Crystal record: Ti2Os3P2 (R3m)

Ti2Os3P2 was modelled from Ti2Ru3Sb2 (R3m) by replacing Sb by P, then replacing Ru by Os.

Method
We optimised the atoms and lattice with plane-wave HSE06 in our DFT code, keeping the symmetry. For comparison we relaxed it with r2SCAN (our DFT code), the hybrid r2SCAN0+SOC (our DFT code) and the machine-learned potential PET-OMat-S.

Computing times, on virtual CPUs of a shared AMD EPYC server
Method | k-points | One run
HSE06 (our DFT code) | 7×7×7 | 62 s on 4 CPUs
r2SCAN (our DFT code) | 7×7×7 | 48 s on 1 CPU
r2SCAN-L (VASP) | 7×7×7 | not given
TASK (GPAW) | 7×7×7 | not given
r2SCAN0+SOC (our DFT code) | 4×4×4 | 3.4 min on 8 CPUs
PET-OMat-S | n/a | under 1 s on 1 CPU
One run is the wall time to compute the 7-atom cell from scratch, at fixed geometry with those k-points, plus any analysis of its bands, orbitals and charges, which differs between methods. Semilocal runs correct the energies, forces and stresses of r2SCAN0+SOC (our DFT code) for a coarse k-mesh, and a single run's time leaves them out.

The formation energy's elemental references include orthorhombic P. r2SCAN0 is a global hybrid on r2SCAN. r2SCAN0 typically makes a semiconductor's gap 0.7 eV too wide.

Structure
The crystal is trigonal (R3m). Its primitive cell in fractional coordinates:
a, b, c = 4.119, 4.119, 7.213 Å; α, β, γ = 106.59°, 106.59°, 60°
Ti 0.9977 0.9977 0.9932
Ti 0.5112 0.5112 0.5335
Os 0.877 0.877 0.6311
Os 0.381 0.381 0.1431
Os 0.1257 0.1257 0.3772
P 0.7455 0.7455 0.2366
P 0.2604 0.2604 0.7812

Properties
Property | Method and value
Band gap (eV) | HSE06 gives 0.57, r2SCAN gives 0.26, r2SCAN0+SOC gives 1.21
Formation energy (eV/atom) | HSE06 gives −0.603, r2SCAN gives −0.499, PET-OMat-S gives −0.387
Volume per atom (Å³) | HSE06 gives 14.29, r2SCAN gives 14.48, r2SCAN0+SOC gives 14.17, PET-OMat-S gives 14.82
Bulk modulus (GPa) | PET-OMat-S gives 213
Shear modulus (GPa) | PET-OMat-S gives 67
Debye temperature from elasticity (K) | PET-OMat-S gives 326
Highest TO phonon at Γ (cm⁻¹) | HSE06 gives 348, r2SCAN gives 334, PET-OMat-S gives 323

In HSE06 the gap is direct.

Stability
At 0 K, HSE06 finds no imaginary vibration at the zone centre.